Relaxed structures: Na2Cu4S3

One point defect at a time was put into Na2Cu4S3: Na vacancy (13-fold site); Cu-on-Na antisite (13-fold site); S vacancy (site 3 of 3). The perfect cell has 36 atoms. Its lattice was held, and the atoms relaxed.

Na2Cu4S3 (C2/m), relaxed in r2SCAN:
{"group": "C2/m", "cell": {"a": 15.955, "b": 3.798, "c": 10.197, "beta": 107.93}, "sites": [["Cu", "4i", 0.0157, 0.5, 0.8823], ["Cu", "4i", 0.0251, 0.5, 0.6324], ["Cu", "4i", 0.0862, 0, 0.0869], ["Cu", "4i", 0.0896, 0, 0.508], ["Na", "4i", 0.1688, 0, 0.8424], ["Na", "4i", 0.1878, 0.5, 0.3427], ["S", "4i", 0.0282, 0, 0.2723], ["S", "4i", 0.149, 0.5, 0.0446], ["S", "4i", 0.1646, 0.5, 0.6142]]}

A neutral Na vacancy (13-fold site) in Na2Cu4S3 (C2/m), 36-atom cell, relaxed in r2SCAN:
35
Lattice="0 -7.5966 0 7.9777 -1.8991 0.0127 -3.1541 3.7983 9.6972" pbc="T T T"
S 2.212 -5.719 0.424
S 2.2 -1.878 0.444
Cu 1.128 -3.807 0.852
Cu 1.043 0.01 0.897
Cu 7.323 -7.531 1.179
Cu 7.303 -3.877 1.188
Na 4.766 -1.895 1.524
S -0.498 -0.006 2.614
S -0.376 -3.8 2.66
Na 2.112 -5.688 3.237
Na 1.927 -1.901 3.331
Cu 6.386 -7.536 3.547
Cu 6.376 -3.866 3.547
S 4.135 -3.763 3.833
S 4.138 -0.033 3.821
Cu 4.969 -5.701 4.762
Cu 4.972 -1.895 4.85
Cu -0.118 -3.804 4.933
Cu -0.153 0.007 4.868
S 0.699 -5.714 5.927
S 0.682 -1.883 5.94
Cu -1.598 -1.885 6.121
Cu -1.58 1.885 6.13
Na 2.888 -3.786 6.384
Na 2.895 -0.01 6.377
S 5.309 -5.7 7.048
S 5.256 -1.896 7.109
Na 0.051 -3.774 8.218
Na 0.059 -0.028 8.217
Cu -2.568 -1.872 8.558
Cu -2.575 1.875 8.555
Cu 3.744 -5.692 8.733
Cu 3.671 -1.901 8.937
S 2.621 -3.836 9.238
S 2.632 0.041 9.233

A neutral Na vacancy (13-fold site) in Na2Cu4S3 (C2/m), 36-atom cell, relaxed in PBEsol (doubtful: it relaxed to a cell whose proportions differ from the given one's by over 8%):
35
Lattice="0 -7.5162 0 7.9863 -1.879 0.0189 -3.15 3.7581 9.6081" pbc="T T T"
S 2.219 -5.654 0.443
S 2.206 -1.864 0.461
Cu 1.104 -3.767 0.85
Cu 1.037 0.008 0.864
Cu 7.323 -7.47 1.162
Cu 7.308 -3.811 1.167
Na 4.775 -1.875 1.523
S -0.422 -3.759 2.606
S -0.499 -0.004 2.577
Na 2.101 -5.631 3.227
Na 1.922 -1.881 3.305
Cu 6.412 -7.477 3.522
Cu 6.403 -3.801 3.522
S 4.169 -3.728 3.809
S 4.172 -0.03 3.798
Cu 5.004 -5.64 4.736
Cu 5.001 -1.876 4.821
Cu -0.172 0.004 4.824
Cu -0.143 -3.762 4.863
S 0.68 -5.649 5.856
S 0.664 -1.867 5.873
Cu -1.604 -1.871 6.072
Cu -1.587 1.87 6.079
Na 2.906 -3.75 6.329
Na 2.911 -0.007 6.323
S 5.322 -5.639 7.01
S 5.291 -1.876 7.069
Na 0.056 -3.736 8.133
Na 0.059 -0.024 8.137
Cu -2.54 -1.868 8.482
Cu -2.545 1.871 8.479
Cu 3.756 -5.633 8.693
Cu 3.714 -1.88 8.841
S 2.631 0.028 9.145
S 2.623 -3.783 9.15

A neutral Cu-on-Na antisite (13-fold site) in Na2Cu4S3 (C2/m), 36-atom cell, relaxed in r2SCAN:
36
Lattice="0 -7.5966 0 7.9777 -1.8991 0.0127 -3.1541 3.7983 9.6972" pbc="T T T"
Cu 4.549 -5.693 0.152
S 2.368 -5.708 0.498
S 2.256 -1.88 0.474
Cu 1.103 -7.57 0.896
Cu 1.165 -3.818 0.863
Cu 7.301 -7.554 1.187
Cu 7.354 -3.837 1.177
Na 4.759 -1.911 1.644
S -0.441 0.012 2.631
S -0.332 -3.81 2.654
Na 2.083 -5.688 3.325
Na 1.923 -1.9 3.377
Cu 6.392 -7.526 3.577
Cu 6.403 -3.878 3.564
S 4.153 -3.767 3.859
S 4.143 -0.031 3.872
Cu 4.994 -5.696 4.794
Cu -0.159 -3.792 4.95
Cu 4.992 -1.902 4.888
Cu -0.18 -0.008 4.904
S 0.67 -5.707 5.955
S 0.67 -1.889 5.992
Cu -1.618 -1.908 6.132
Cu -1.631 1.907 6.12
Na 2.905 -3.798 6.441
Na 2.902 -0.001 6.443
S 5.205 -5.69 7.134
S 5.24 -1.91 7.172
Na -0.02 -3.884 8.12
Na 0.002 0.097 8.123
Cu -2.441 -1.897 8.626
Cu -2.51 1.894 8.585
Cu 3.775 -1.919 9.007
Cu 3.804 1.917 8.989
S 2.505 -3.82 9.327
S 2.538 0.016 9.329

A neutral Cu-on-Na antisite (13-fold site) in Na2Cu4S3 (C2/m), 36-atom cell, relaxed in PBEsol (doubtful: it relaxed to a cell whose proportions differ from the given one's by over 8%):
36
Lattice="0 -7.5162 0 7.9863 -1.879 0.0189 -3.15 3.7581 9.6081" pbc="T T T"
Cu 4.548 -5.632 0.118
S 2.384 -5.642 0.509
S 2.261 -1.864 0.489
Cu 1.108 -7.486 0.874
Cu 1.15 -3.78 0.858
Cu 7.304 -7.485 1.179
Cu 7.355 -3.786 1.172
Na 4.771 -1.89 1.64
S -0.368 -3.77 2.608
S -0.439 0.013 2.593
Na 2.084 -5.629 3.304
Na 1.921 -1.881 3.35
Cu 6.433 -3.81 3.543
Cu 6.42 -7.47 3.555
S 4.188 -3.734 3.83
S 4.178 -0.026 3.846
Cu 5.021 -5.636 4.768
Cu -0.171 -3.75 4.887
Cu 5.016 -1.883 4.852
Cu -0.196 -0.011 4.858
S 0.651 -5.646 5.88
S 0.65 -1.872 5.927
Cu -1.626 -1.887 6.091
Cu -1.639 1.884 6.08
Na 2.922 -3.756 6.385
Na 2.919 -0.004 6.388
S 5.23 -5.629 7.089
S 5.257 -1.892 7.126
Na -0.021 -3.847 8.037
Na 0 0.099 8.044
Cu -2.495 1.872 8.514
Cu -2.423 -1.874 8.555
Cu 3.822 -5.619 8.917
Cu 3.783 -1.898 8.935
S 2.511 -3.783 9.24
S 2.548 0.019 9.241

A neutral S vacancy (site 3 of 3) in Na2Cu4S3 (C2/m), 36-atom cell, relaxed in r2SCAN:
35
Lattice="0 -7.5966 0 7.9777 -1.8991 0.0127 -3.1541 3.7983 9.6972" pbc="T T T"
S 2.243 -5.698 0.435
S 2.273 -1.896 0.399
Cu 1.096 -3.789 0.83
Cu 1.083 -0.006 0.814
Cu 7.335 -3.797 1.078
Cu 7.314 -7.59 1.207
Na 4.798 -1.877 1.545
Na 4.791 -5.721 1.553
S -0.384 -3.764 2.616
S -0.392 -0.035 2.608
Na 1.887 -5.72 3.274
Na 1.898 -1.878 3.284
Cu 6.384 -3.807 3.53
Cu 6.616 -7.592 3.741
S 4.164 0.001 3.724
S 4.112 -3.797 3.784
Cu 4.964 -5.709 4.788
Cu 5.009 -1.886 4.768
Cu -0.291 -3.83 4.998
Cu -0.293 0.027 4.99
S 0.653 -1.9 5.9
Cu -1.655 -1.905 6.134
Cu -1.452 1.898 6.143
Na 2.997 -3.679 6.413
Na 3.025 -0.106 6.383
S 5.236 -5.708 7.083
S 5.247 -1.892 7.088
Na 0.016 -3.727 8.204
Na -0.009 -0.071 8.187
Cu -2.477 1.906 8.514
Cu -2.574 -1.908 8.59
Cu 3.705 1.873 8.843
Cu 3.735 -1.876 8.898
S 2.517 -0.002 9.234
S 2.587 -3.8 9.256

A neutral S vacancy (site 3 of 3) in Na2Cu4S3 (C2/m), 36-atom cell, relaxed in PBEsol (doubtful: it relaxed to a cell whose proportions differ from the given one's by over 8%):
35
Lattice="0 -7.5162 0 7.9863 -1.879 0.0189 -3.15 3.7581 9.6081" pbc="T T T"
S 2.279 -1.877 0.418
S 2.252 -5.637 0.452
Cu 1.087 -3.751 0.817
Cu 1.078 -0.005 0.804
Cu 7.329 -3.757 1.08
Cu 7.314 -7.513 1.189
Na 4.801 -5.656 1.546
Na 4.81 -1.861 1.538
S -0.398 -3.728 2.579
S -0.404 -0.031 2.574
Na 1.87 -5.653 3.273
Na 1.898 -1.86 3.258
Cu 6.404 -3.765 3.502
Cu 6.598 -7.513 3.679
S 4.185 0.002 3.703
S 4.142 -3.758 3.768
Cu 5.023 -1.865 4.741
Cu 4.988 -5.651 4.76
Cu -0.307 -3.775 4.932
Cu -0.305 0.014 4.926
S 0.636 -1.88 5.833
Cu -1.662 -1.883 6.084
Cu -1.489 1.878 6.08
Na 3.04 -0.097 6.331
Na 3.013 -3.653 6.36
S 5.275 -5.649 7.04
S 5.281 -1.87 7.044
Na 0.024 -3.698 8.118
Na 0.004 -0.059 8.103
Cu -2.541 -1.884 8.51
Cu -2.465 1.883 8.451
Cu 3.759 -1.862 8.824
Cu 3.739 1.86 8.78
S 2.534 -0.001 9.138
S 2.591 -3.76 9.163
